Relaxed structures: SnSSe

The amount of Cl in SnSSe was varied, by putting it in place of one Se atom in cells of 24 and 12 atoms. In each cell the atoms and the lattice relaxed.

Cl substituting for Se in SnSSe (P63mc), 12.5% Cl, relaxed in r2SCAN+D3(BJ) (VASP):
{"group": "P3m1", "cell": {"a": 7.498, "c": 12.156}, "sites": [["Cl", "1a", 0, 0, 0.7494], ["S", "1c", "2/3", "1/3", 0.0029], ["S", "1c", "2/3", "1/3", 0.4943], ["S", "3d", 0.1637, 0.3274, 0.505], ["S", "3d", 0.1668, 0.3336, 0.0024], ["Se", "1b", "1/3", "2/3", 0.2528], ["Se", "3d", 0.3325, 0.1663, 0.2521], ["Se", "3d", 0.5013, 0.0027, 0.754], ["Sn", "1a", 0, 0, 0.1208], ["Sn", "1b", "1/3", "2/3", 0.6248], ["Sn", "3d", 0.345, 0.1725, 0.6166], ["Sn", "3d", 0.5, 0.0001, 0.1216]]}

Cl substituting for Se in SnSSe (P63mc), 12.5% Cl, relaxed in rev-vdW-DF2 (VASP):
{"group": "P3m1", "cell": {"a": 7.563, "c": 11.994}, "sites": [["Cl", "1a", 0, 0, 0.7528], ["S", "1c", "2/3", "1/3", 0.4905], ["S", "1c", "2/3", "1/3", 0.9993], ["S", "3d", 0.1637, 0.3273, 0.5011], ["S", "3d", 0.1671, 0.3342, 0.9986], ["Se", "1b", "1/3", "2/3", 0.2571], ["Se", "3d", 0.3318, 0.1659, 0.2558], ["Se", "3d", 0.5009, 0.0018, 0.758], ["Sn", "1a", 0, 0, 0.1201], ["Sn", "1b", "1/3", "2/3", 0.6243], ["Sn", "3d", 0.3453, 0.1726, 0.6166], ["Sn", "3d", 0.5, 0.0001, 0.1218]]}

Cl substituting for Se in SnSSe (P63mc), 12.5% Cl, relaxed in LDA (CP2K):
{"group": "P3m1", "cell": {"a": 7.443, "c": 11.613}, "sites": [["Cl", "1a", 0, 0, 0.7559], ["S", "1c", "2/3", "1/3", 0.4887], ["S", "1c", "2/3", "1/3", 0.9969], ["S", "3d", 0.1639, 0.3277, 0.4994], ["S", "3d", 0.1673, 0.3345, 0.9961], ["Se", "1b", "1/3", "2/3", 0.2587], ["Se", "3d", 0.3316, 0.1658, 0.2572], ["Se", "3d", 0.5008, 0.0017, 0.7599], ["Sn", "1a", 0, 0, 0.1198], ["Sn", "1b", "1/3", "2/3", 0.6254], ["Sn", "3d", 0.3455, 0.1728, 0.617], ["Sn", "3d", 0.5001, 0.0001, 0.122]]}

Cl substituting for Se in SnSSe (P63mc), 25% Cl, spin-polarized, relaxed in r2SCAN+D3(BJ) (VASP):
12
Lattice="1.8776 -3.2521 0 1.8776 3.2521 0 0 0 24.4083" pbc="T T T"
S 0 0 0.03
Sn 1.878 -1.084 1.468
Se 1.878 1.084 3.058
S 0 0 6.065
Sn 1.878 1.084 7.471
Cl 1.878 -1.084 9.261
S 0 0 12.263
Sn 1.878 -1.084 13.702
Se 1.878 1.084 15.291
S 0 0 18.356
Sn 1.878 1.084 19.796
Se 1.878 -1.084 21.384

Cl substituting for Se in SnSSe (P63mc), 25% Cl, spin-polarized, relaxed in rev-vdW-DF2 (VASP):
12
Lattice="1.8933 -3.2794 0 1.8933 3.2794 0 0 0 24.0943" pbc="T T T"
Sn 1.893 -1.093 1.441
Se 1.893 1.093 3.058
S 0 0 5.923
Sn 1.893 1.093 7.356
Cl 1.893 -1.093 9.164
S 0 0 12.083
Sn 1.893 -1.093 13.545
Se 1.893 1.093 15.159
S 0 0 18.08
Sn 1.893 1.093 19.546
Se 1.893 -1.093 21.16
S 0 0 24.073

Cl substituting for Se in SnSSe (P63mc), 25% Cl, spin-polarized, relaxed in LDA (CP2K):
12
Lattice="1.8634 -3.2275 0 1.8634 3.2275 0 0 0 23.2737" pbc="T T T"
Sn 1.863 -1.076 1.399
Se 1.863 1.076 2.982
S 0 0 5.725
Sn 1.863 1.076 7.129
Cl 1.863 -1.076 8.907
S 0 0 11.621
Sn 1.863 -1.076 13.067
Se 1.863 1.076 14.647
S 0 0 17.425
Sn 1.863 1.076 18.877
Se 1.863 -1.076 20.455
S 0 0 23.227
